Orthorhombic In3AlSn4 from first principles

This crystal was modelled from In3GaSn4 (Cmmm) by replacing Ga by Al.

Method
Structure relaxed by r2SCAN in the program VASP. Relaxed separately: PBEsol (VASP).

Computing times, on virtual CPUs of a shared Intel Xeon server
Method | k-points | One run
r2SCAN (VASP) | 12×12×2 | not given
r2SCAN (GPAW) | 12×12×2 | 4.5 min on 8 CPUs
PBEsol (VASP) | 12×12×2 | not given
One run is the wall time to compute the 8-atom cell from scratch, at fixed geometry with those k-points, plus any analysis of its bands, orbitals and charges, which differs between methods.

The density of states is a broadened average over interpolated bands, and can be 20% or more from the value at the Fermi level itself. A review of the runs doubts the density of states, as the k-mesh, or the interpolation on it, may be too coarse.

Structure
The crystal is orthorhombic, Cmmm (No. 65), with a = 4.200 Å, b = 4.798 Å, c = 20.513 Å. Its sites are Al 2d (0, 0, 1/2); In 2a (0, 0, 0), 4k (0, 0, 0.2584); Sn 4l (0, 1/2, 0.1292), 4l (0, 1/2, 0.3944).

Properties
Property | Method and value
Formation energy (eV/atom) | r2SCAN gives 0.165, PBEsol gives 0.034
Volume per atom (Å³) | r2SCAN gives 25.84, PBEsol gives 25.08
Density of states at E_F (states/eV per atom) | r2SCAN gives 0.48, PBEsol gives 0.51

It has no band gap in r2SCAN. r2SCAN-L in the program VASP has no result, as it failed a test of convergence. The machine-learned potential PET-OMAD-S has no result, as it relaxes the crystal to another structure.

Stability
In r2SCAN it is unstable against its elements.